Relaxed structures: PdTeI2

In PdTeI2, a fraction x of the Te atoms was replaced by Se. Every composition used one cell of 16 atoms with 4 of these sites, and the atoms and the lattice relaxed.

PdTeI2 (P21/m), relaxed in rev-vdW-DF2 (VASP):
{"group": "P2_1/m", "cell": {"a": 6.998, "b": 4.047, "c": 9.304, "beta": 111.4}, "sites": [["I", "2e", 0.1475, 0.25, 0.688], ["I", "2e", 0.29, 0.75, 0.0791], ["Pd", "2e", 0.2585, 0.75, 0.5189], ["Te", "2e", 0.3391, 0.25, 0.3511]]}

Pd4Te3SeI8 (Cm), relaxed in rev-vdW-DF2 (VASP):
{"group": "Cm", "cell": {"a": 13.92, "b": 8.004, "c": 9.305, "beta": 111.39}, "sites": [["I", "2a", 0.2244, 0.5, 0.9229], ["I", "2a", 0.2306, 0, 0.921], ["I", "2a", 0.4404, 0, 0.6997], ["I", "2a", 0.4568, 0.5, 0.6706], ["I", "4b", 0.0174, 0.2484, 0.0816], ["I", "4b", 0.3015, 0.2462, 0.3103], ["Pd", "2a", 0.2417, 0, 0.4789], ["Pd", "2a", 0.2486, 0.5, 0.4832], ["Pd", "4b", 0.0057, 0.2616, 0.5151], ["Se", "2a", 0.0548, 0.5, 0.3777], ["Te", "2a", 0.0405, 0, 0.3311], ["Te", "4b", 0.2064, 0.2516, 0.6505]]}

Pd2TeSeI4 (Pm), relaxed in r2SCAN+D3(BJ) (VASP):
{"group": "Pm", "cell": {"a": 6.905, "b": 3.94, "c": 9.292, "beta": 110.39}, "sites": [["I", "1a", 0.1428, 0, 0.6933], ["I", "1a", 0.7106, 0, 0.9017], ["I", "1b", 0.3006, 0.5, 0.0826], ["I", "1b", 0.8583, 0.5, 0.3211], ["Pd", "1a", 0.7374, 0, 0.4896], ["Pd", "1b", 0.2637, 0.5, 0.5216], ["Se", "1b", 0.6467, 0.5, 0.6388], ["Te", "1a", 0.3398, 0, 0.3513]]}

Pd2TeSeI4 (Pm), relaxed in rev-vdW-DF2 (VASP):
{"group": "Pm", "cell": {"a": 6.903, "b": 3.961, "c": 9.248, "beta": 110.88}, "sites": [["I", "1a", 0.1465, 0, 0.6948], ["I", "1a", 0.7148, 0, 0.9072], ["I", "1b", 0.2994, 0.5, 0.0773], ["I", "1b", 0.8543, 0.5, 0.3191], ["Pd", "1a", 0.7381, 0, 0.4896], ["Pd", "1b", 0.2619, 0.5, 0.5218], ["Se", "1b", 0.6492, 0.5, 0.6411], ["Te", "1a", 0.3359, 0, 0.3491]]}

Pd4TeSe3I8 (Cm), unstable to distortion according to a learned potential, relaxed in rev-vdW-DF2 (VASP):
{"group": "Cm", "cell": {"a": 13.7, "b": 7.82, "c": 9.242, "beta": 110.77}, "sites": [["I", "2a", 0.0457, 0, 0.321], ["I", "2a", 0.0582, 0.5, 0.295], ["I", "2a", 0.2698, 0, 0.0897], ["I", "2a", 0.2699, 0.5, 0.0925], ["I", "4b", 0.1976, 0.2535, 0.6836], ["I", "4b", 0.4775, 0.2483, 0.9192], ["Pd", "2a", 0.2548, 0, 0.5099], ["Pd", "2a", 0.2588, 0.5, 0.5121], ["Pd", "4b", 0.4927, 0.2387, 0.4821], ["Se", "2a", 0.4486, 0, 0.6294], ["Se", "4b", 0.2992, 0.249, 0.3569], ["Te", "2a", 0.4604, 0.5, 0.6667]]}

PdSeI2 (P21/m), relaxed in r2SCAN+D3(BJ) (VASP):
{"group": "P2_1/m", "cell": {"a": 6.78, "b": 3.849, "c": 9.214, "beta": 109.84}, "sites": [["I", "2e", 0.1415, 0.25, 0.687], ["I", "2e", 0.2958, 0.75, 0.0943], ["Pd", "2e", 0.2666, 0.75, 0.5132], ["Se", "2e", 0.3488, 0.25, 0.3578]]}

PdSeI2 (P21/m), relaxed in rev-vdW-DF2 (VASP):
{"group": "P2_1/m", "cell": {"a": 6.785, "b": 3.87, "c": 9.166, "beta": 110.32}, "sites": [["I", "2e", 0.145, 0.25, 0.689], ["I", "2e", 0.2931, 0.75, 0.0892], ["Pd", "2e", 0.2654, 0.75, 0.5135], ["Se", "2e", 0.3462, 0.25, 0.3559]]}
